Relaxed structures: Ag3PS4

Biaxial strain was applied to Ag3PS4 in the (001) plane. Positive strain is tensile. The atoms and the rest of the lattice relaxed, so that the only stress is the imposed one.

Ag3PS4 (Pmn21), +1.2% biaxial strain in the (001) plane, relaxed in r2SCAN (VASP):
{"group": "Pmn2_1", "cell": {"a": 7.709, "b": 7.016, "c": 6.361}, "sites": [["Ag", "2a", 0, 0.337, 0.8468], ["Ag", "4b", 0.2125, 0.2095, 0.4315], ["P", "2a", 0, 0.6989, 0.4116], ["S", "2a", 0, 0.4365, 0.2669], ["S", "2a", 0, 0.6869, 0.7328], ["S", "4b", 0.2167, 0.8501, 0.3159]]}

Ag3PS4 (Pmn21), +1.2% biaxial strain in the (001) plane, relaxed in PBEsol (VASP):
{"group": "Pmn2_1", "cell": {"a": 7.635, "b": 6.853, "c": 6.364}, "sites": [["Ag", "2a", 0, 0.3498, 0.8748], ["Ag", "4b", 0.2261, 0.1952, 0.425], ["P", "2a", 0, 0.6901, 0.4073], ["S", "2a", 0, 0.4146, 0.2748], ["S", "2a", 0, 0.6896, 0.7307], ["S", "4b", 0.2219, 0.8407, 0.3076]]}

Ag3PS4 (Pmn21), +2.4% biaxial strain in the (001) plane, relaxed in r2SCAN (VASP):
{"group": "Pmn2_1", "cell": {"a": 7.8, "b": 7.1, "c": 6.285}, "sites": [["Ag", "2a", 0, 0.3321, 0.8404], ["Ag", "4b", 0.2112, 0.2105, 0.4287], ["P", "2a", 0, 0.6989, 0.4132], ["S", "2a", 0, 0.4389, 0.2667], ["S", "2a", 0, 0.6835, 0.7383], ["S", "4b", 0.2147, 0.8498, 0.3184]]}

Ag3PS4 (Pmn21), +2.4% biaxial strain in the (001) plane, relaxed in PBEsol (VASP):
{"group": "Pmn2_1", "cell": {"a": 7.725, "b": 6.934, "c": 6.219}, "sites": [["Ag", "2a", 0, 0.3319, 0.8397], ["Ag", "4b", 0.2138, 0.2088, 0.4297], ["P", "2a", 0, 0.6961, 0.413], ["S", "2a", 0, 0.4289, 0.2635], ["S", "2a", 0, 0.6849, 0.744], ["S", "4b", 0.2182, 0.8508, 0.3167]]}

Ag3PS4 (Pmn21), +3.6% biaxial strain in the (001) plane, relaxed in r2SCAN (VASP):
{"group": "Pmn2_1", "cell": {"a": 7.892, "b": 7.183, "c": 6.221}, "sites": [["Ag", "2a", 0, 0.3295, 0.8362], ["Ag", "4b", 0.2111, 0.2117, 0.4263], ["P", "2a", 0, 0.6986, 0.414], ["S", "2a", 0, 0.4402, 0.2673], ["S", "2a", 0, 0.6809, 0.7424], ["S", "4b", 0.2129, 0.8486, 0.3202]]}

Ag3PS4 (Pmn21), +3.6% biaxial strain in the (001) plane, relaxed in PBEsol (VASP):
{"group": "Pmn2_1", "cell": {"a": 7.816, "b": 7.016, "c": 6.148}, "sites": [["Ag", "2a", 0, 0.3278, 0.8337], ["Ag", "4b", 0.2131, 0.2105, 0.4275], ["P", "2a", 0, 0.6964, 0.414], ["S", "2a", 0, 0.431, 0.2632], ["S", "2a", 0, 0.6814, 0.7487], ["S", "4b", 0.2164, 0.8506, 0.3191]]}

Ag3PS4 (Pmn21), +3.6% biaxial strain in the (001) plane, other dimensions held, relaxed in r2SCAN (VASP):
{"group": "Pmn2_1", "cell": {"a": 7.892, "b": 7.183, "c": 6.456}, "sites": [["Ag", "2a", 0, 0.3499, 0.8728], ["Ag", "4b", 0.2263, 0.1953, 0.4205], ["P", "2a", 0, 0.6906, 0.408], ["S", "2a", 0, 0.4252, 0.2827], ["S", "2a", 0, 0.6857, 0.7267], ["S", "4b", 0.2148, 0.8355, 0.3109]]}

Ag3PS4 (Pmn21), +3.6% biaxial strain in the (001) plane, other dimensions held, relaxed in PBEsol (VASP):
{"group": "Pmn2_1", "cell": {"a": 7.816, "b": 7.016, "c": 6.456}, "sites": [["Ag", "2a", 0, 0.3585, 0.8926], ["Ag", "4b", 0.2369, 0.1847, 0.4165], ["P", "2a", 0, 0.6844, 0.4047], ["S", "2a", 0, 0.4071, 0.2879], ["S", "2a", 0, 0.6859, 0.7264], ["S", "4b", 0.2198, 0.8297, 0.3041]]}
